Computed properties of HfZr4N (P-1)

The starting structure is a calculated one from the Alexandria database (agm005759262).

Method
The geometry is from r2SCAN (our DFT code, 500 eV cutoff) under symmetry constraints. Single-point runs followed with the hybrid HSE06 (our DFT code). Values from PBEsol (our DFT code) follow a separate relaxation.

Computing times, on virtual CPUs of a shared Intel Xeon server
Method | k-points | One run
r2SCAN (our DFT code) | 6×5×5 | 2.6 min on 4 CPUs
r2SCAN (VASP) | 6×5×5 | not given
PBEsol (our DFT code) | 6×5×5 | 2 min on 2 CPUs
HSE06 (our DFT code) | 6×5×5 | 5 min on 8 CPUs
HSE03 (our DFT code) | 6×5×5 | 3.1 min on 8 CPUs
One run is the wall time to compute the 12-atom cell from scratch, at fixed geometry with those k-points, plus any analysis of its bands, orbitals and charges, which differs between methods.

To within 0.02 Å, the relaxed crystal has the higher symmetry C2/c. In a test of crystals so near a higher symmetry, about one in twenty had stopped over 1 meV per atom short of its minimum. HSE06 tends to make a metal's bands too wide and its moments too large, so a GGA is often nearer to measurement. The density of states is a broadened average over interpolated bands, and can be 20% or more from the value at the Fermi level itself.

Properties
Property | Method and value
Formation energy (eV/atom) | r2SCAN gives −0.681, PBEsol gives −0.669
Volume per atom (Å³) | r2SCAN gives 19.94, PBEsol gives 19.24
Bulk modulus (GPa) | PBEsol gives 123
Density of states within 0.4 eV of E_F (states/eV per atom) | r2SCAN gives 0.77, HSE06 gives 0.54, PBEsol gives 0.85
Shear modulus (GPa) | PBEsol gives 59
Debye temperature from elasticity (K) | PBEsol gives 338

It has no band gap in r2SCAN, and the states at the Fermi level are mainly Zr d. It has none in HSE06 or HSE03 either.

Stability
At 0 K, PBEsol finds no imaginary vibration at the zone centre.

Structure
Triclinic, P-1 (No. 2), with a = 5.656 Å, b = 6.121 Å, c = 7.670 Å, α = 76.8°, β = 68.4°, γ = 90.0°
N 1g (0, 1/2, 1/2), 1f (1/2, 0, 1/2)
Zr 2i (0.309, 0.548, 0.204), 2i (0.487, 0.048, 0.204), 2i (0.129, 0.157, 0.593), 2i (0.722, 0.343, 0.407)
Hf 2i (0.084, 0.250, 0.000)